Monoclinic Au2HgSnSSe3 from first principles

This crystal was derived from Ag2HgSnSSe3 (Cm) by replacing Ag by Au.

Method
GPAW relaxed the cell in PBEsol, with GPAW's PBE PAW data sets, plane waves to 550 eV, Gaussian smearing of 0.02 eV. That geometry also served for the hybrid HSE06 (VASP). A copy was also relaxed with the machine-learned potential PET-OMAD-S.

Computing times, on virtual CPUs of a shared Intel Xeon server
Method | k-points | One run
PBEsol (GPAW) | 5×5×5 | 3.6 min on 2 CPUs
r2SCAN (VASP) | 5×5×5 | not given
LMBJ (VASP) | 5×5×5 | not given
HSE06 (VASP) | 3×3×3 | not given
PET-OMAD-S | n/a | under 1 s on 1 CPU
One run is the wall time to compute the 8-atom cell from scratch, at fixed geometry with those k-points, plus any analysis of its bands, orbitals and charges, which differs between methods. Semilocal runs correct the energies, forces and stresses of HSE06 (VASP) for a coarse k-mesh, and a single run's time leaves them out.

Spin-orbit coupling is left out of the properties listed below, though the crystal holds Hg. The formation energy's elemental references include the S8 molecule. The HSE06 k-mesh is coarse, which can put its gap about 0.1 eV off.

Structure
data_Au2HgSnSSe3
_symmetry_space_group_name_H-M 'Cm'
_symmetry_Int_Tables_number 8
_cell_length_a 8.458
_cell_length_b 8.433
_cell_length_c 7.171
_cell_angle_alpha 90
_cell_angle_beta 125.76
_cell_angle_gamma 90
loop_
_atom_site_label
_atom_site_fract_x
_atom_site_fract_y
_atom_site_fract_z
S1 0.8538 0 0.7493
Se1 0.3691 0 0.8063
Se2 0.3983 0.2572 0.2578
Au1 0.0367 0.2233 0.9887
Sn1 0.9893 0 0.5262
Hg1 0.4489 0 0.5033

Sn has 1 S at 2.45 and 3 Se at 2.60 to 2.61 Å; Hg has 1 S at 2.79 and 3 Se at 2.63 to 2.67 Å; Au has 1 S at 2.40 and 3 Se at 2.50 to 2.79 Å.

Properties
Method | Band gap (eV) | Formation energy (eV/atom) | Volume per atom (Å³) | Bulk modulus (GPa)
PBEsol | 0.00 | −0.122 | 25.94 | n/a
HSE06 | 0.24 | n/a | n/a | n/a
PET-OMAD-S | n/a | −0.104 | 25.54 | 34

It has no band gap in PBEsol. r2SCAN in the program VASP disagrees on the band gap, giving 0.50 eV.

Stability
At 0 K, PET-OMAD-S finds no imaginary vibration in a supercell of 64 atoms.